Orthorhombic Ba2Y2Fe4O11 from first principles

The starting structure is that of Ba2Nd2Fe4O11 (Cmmm), with Nd replaced by Y.

VASP relaxed the atoms and the lattice in PBE+U, with PBE PAW potentials (O, Fe_pv, Y_sv, Ba_sv_GW), a 520 eV cutoff, Gaussian smearing of 0.05 eV, U = 5.3 eV on Fe d and 3×3×6 k-points along the computed cell's own vectors. r2SCAN was run once at that geometry, with no U, from the same starting spins. The spins are collinear and spin–orbit coupling is left out, so no moment has an orbital part. An atom's moment is the part within a sphere round it, so the atoms' moments needn't add up to the cell's. In a test, such moments on V to Ni lay typically 0.2 to 0.4 μB from measured ordered moments. In a test, a search of spin orders like the one below ended with antiparallel spins for three in four known antiferromagnets, and with parallel ones for seven in eight ferromagnets.

Computing times, on virtual CPUs of a shared Intel Xeon server
Method | k-points | Work | Runs | Total CPU time
PBE+U (VASP) | 3×3×6 | 1 cell of 19 atoms, relaxed | 6 | 96 min
r2SCAN (VASP) | 3×3×6 | 1 cell of 19 atoms, fixed geometry | 1 | 38 min
A total includes any relaxation, mostly from another method's geometry, and further runs for band edges, spin states, other properties or references, whose cells and meshes can differ.

A machine-learned potential finds that the relaxed structure, once disturbed, distorts and gains about 23 meV per atom or more. The PBE+U formation energy is against the pure elements, each relaxed by the same method but with no U on Fe. It includes the fitted corrections of Wang et al. (2021) that the Materials Project uses: −0.687 eV for each O and −2.256 eV for each Fe. In a test on known compounds, such values lay typically 0.05 eV per atom from measured enthalpies, and over 0.18 in one case of ten. It doesn't show whether the crystal is stable against other compounds.

The crystal is orthorhombic, Cmmm (No. 65), with a = 7.986 Å, b = 15.533 Å, c = 3.908 Å. These and the sites are of the conventional cell, and the computed one has 19 atoms.

Element | Site | Position | Spin moment in PBE+U (μB) | Spin moment in r2SCAN (μB)
O | 8p | 0.2416, 0.1016, 0 | 0.03 | 0.02
O | 4j | 0, 0.0887, 1/2 | 0.17 | 0.22
O | 4j | 0, 0.3848, 1/2 | −0.16 | −0.19
O | 4i | 0, 0.2469, 0 | 0.05 | 0.07
O | 2b | 0, 1/2, 0 | −0.19 | −0.22
Fe | 4i | 0, 0.1217, 0 | 4.19 | 3.94
Fe | 4i | 0, 0.3766, 0 | −4.25 | −4.00
Y | 4h | 0.2733, 0, 1/2 | 0.00 | 0.00
Ba | 4f | 1/4, 1/4, 1/2 | 0.00 | 0.00

Net spin moment of the 19-atom cell: PBE+U gives 0.00 μB, r2SCAN gives 0.02 μB
Formation energy: PBE+U gives −2.577 eV/atom
Volume: PBE+U gives 12.76 Å³ per atom

In PBE+U the state given has antiparallel spins that cancel, and a gap at the computed k-points. Its spins started with sizes of 5 μB on Fe. The crystal was first relaxed from a start with parallel spins, and two other patterns of signs were then tried at that geometry. The lower lay 140 meV per atom of Fe below the first state, so it was relaxed in its turn and is the one given. The first had parallel spins, with a net moment of 20.00 μB for this cell. An order that wasn't tried may lie lower. The relaxation kept the symmetry of the atoms and their starting spins. Any distortions of under 0.02 Å were then averaged out.